Relaxed structures: MgZnTe2

Biaxial strain was applied to MgZnTe2 in the (0001) plane. Positive strain is tensile. The atoms and the rest of the lattice relaxed, so that the only stress is the imposed one.

MgZnTe2 (P3m1), -2.4% biaxial strain in the (0001) plane, relaxed in PBEsol (Quantum ESPRESSO):
{"group": "P3m1", "cell": {"a": 4.289, "c": 22.263}, "sites": [["Mg", "1b", "1/3", "2/3", 0.1654], ["Mg", "1b", "1/3", "2/3", 0.4988], ["Mg", "1c", "2/3", "1/3", 0.6739], ["Te", "1b", "1/3", "2/3", 0.2906], ["Te", "1b", "1/3", "2/3", 0.6233], ["Te", "1b", "1/3", "2/3", 0.9576], ["Te", "1c", "2/3", "1/3", 0.1152], ["Te", "1c", "2/3", "1/3", 0.4487], ["Te", "1c", "2/3", "1/3", 0.799], ["Zn", "1b", "1/3", "2/3", 0.8394], ["Zn", "1c", "2/3", "1/3", 0.3309], ["Zn", "1c", "2/3", "1/3", 0.9972]]}

MgZnTe2 (P3m1), -1.2% biaxial strain in the (0001) plane, relaxed in PBEsol (Quantum ESPRESSO):
{"group": "P3m1", "cell": {"a": 4.342, "c": 22.079}, "sites": [["Mg", "1b", "1/3", "2/3", 0.1647], ["Mg", "1b", "1/3", "2/3", 0.4982], ["Mg", "1c", "2/3", "1/3", 0.6731], ["Te", "1b", "1/3", "2/3", 0.2912], ["Te", "1b", "1/3", "2/3", 0.6239], ["Te", "1b", "1/3", "2/3", 0.9581], ["Te", "1c", "2/3", "1/3", 0.116], ["Te", "1c", "2/3", "1/3", 0.4495], ["Te", "1c", "2/3", "1/3", 0.7994], ["Zn", "1b", "1/3", "2/3", 0.8388], ["Zn", "1c", "2/3", "1/3", 0.3304], ["Zn", "1c", "2/3", "1/3", 0.9968]]}

MgZnTe2 (P3m1), +1.2% biaxial strain in the (0001) plane, relaxed in PBEsol (Quantum ESPRESSO):
{"group": "P3m1", "cell": {"a": 4.448, "c": 21.718}, "sites": [["Mg", "1b", "1/3", "2/3", 0.1635], ["Mg", "1b", "1/3", "2/3", 0.4969], ["Mg", "1c", "2/3", "1/3", 0.6713], ["Te", "1b", "1/3", "2/3", 0.2923], ["Te", "1b", "1/3", "2/3", 0.625], ["Te", "1b", "1/3", "2/3", 0.9591], ["Te", "1c", "2/3", "1/3", 0.1177], ["Te", "1c", "2/3", "1/3", 0.4512], ["Te", "1c", "2/3", "1/3", 0.8], ["Zn", "1b", "1/3", "2/3", 0.8374], ["Zn", "1c", "2/3", "1/3", 0.3296], ["Zn", "1c", "2/3", "1/3", 0.996]]}

MgZnTe2 (P3m1), +2.4% biaxial strain in the (0001) plane, relaxed in PBEsol (Quantum ESPRESSO):
{"group": "P3m1", "cell": {"a": 4.5, "c": 21.538}, "sites": [["Mg", "1b", "1/3", "2/3", 0.1629], ["Mg", "1b", "1/3", "2/3", 0.4963], ["Mg", "1c", "2/3", "1/3", 0.6703], ["Te", "1b", "1/3", "2/3", 0.2928], ["Te", "1b", "1/3", "2/3", 0.6256], ["Te", "1b", "1/3", "2/3", 0.9596], ["Te", "1c", "2/3", "1/3", 0.1185], ["Te", "1c", "2/3", "1/3", 0.4521], ["Te", "1c", "2/3", "1/3", 0.8002], ["Zn", "1b", "1/3", "2/3", 0.8366], ["Zn", "1c", "2/3", "1/3", 0.3294], ["Zn", "1c", "2/3", "1/3", 0.9957]]}

MgZnTe2 (P3m1), +2.4% biaxial strain in the (0001) plane, other dimensions held, relaxed in PBEsol (Quantum ESPRESSO):
{"group": "P3m1", "cell": {"a": 4.5, "c": 21.9}, "sites": [["Mg", "1b", "1/3", "2/3", 0.1633], ["Mg", "1b", "1/3", "2/3", 0.4966], ["Mg", "1c", "2/3", "1/3", 0.6709], ["Te", "1b", "1/3", "2/3", 0.2924], ["Te", "1b", "1/3", "2/3", 0.6251], ["Te", "1b", "1/3", "2/3", 0.9592], ["Te", "1c", "2/3", "1/3", 0.1179], ["Te", "1c", "2/3", "1/3", 0.4513], ["Te", "1c", "2/3", "1/3", 0.8], ["Zn", "1b", "1/3", "2/3", 0.8374], ["Zn", "1c", "2/3", "1/3", 0.3298], ["Zn", "1c", "2/3", "1/3", 0.9963]]}
